Relaxed structures: InGaSb2

Shear strain was applied to InGaSb2 between [110] and [001]. The strain is the decrease of the right angle between them, in hundredths of a radian. Indices refer to the conventional cell of the ordered crystal (P-4m2). On the cubic axes of the simpler crystal in which Ga and In aren't told apart, [001] is of the type <100> and [110] is of the type <100>. Only the atoms relaxed in the strained cells.

InGaSb2 (P-4m2), +1.8% shear strain between [110] and [001], relaxed in PBEsol (VASP):
{"group": "C2", "cell": {"a": 6.312, "b": 6.312, "c": 6.334, "beta": 91.03}, "sites": [["Ga", "2a", 0, 0.9994, 0], ["In", "2b", 0, 0.4976, 0.5], ["Sb", "4c", 0.2495, 0.7515, 0.7671]]}

InGaSb2 (P-4m2), +3.6% shear strain between [110] and [001], relaxed in PBEsol (VASP):
{"group": "C2", "cell": {"a": 6.313, "b": 6.312, "c": 6.335, "beta": 92.06}, "sites": [["Ga", "2a", 0, 0.9996, 0], ["In", "2b", 0, 0.4946, 0.5], ["Sb", "4c", 0.2483, 0.7529, 0.767]]}

InGaSb2 (P-4m2), +5.4% shear strain between [110] and [001], relaxed in PBEsol (VASP):
{"group": "C2", "cell": {"a": 6.314, "b": 6.312, "c": 6.336, "beta": 93.09}, "sites": [["Ga", "2a", 0, 0.9996, 0], ["In", "2b", 0, 0.4917, 0.5], ["Sb", "4c", 0.2473, 0.7543, 0.7668]]}
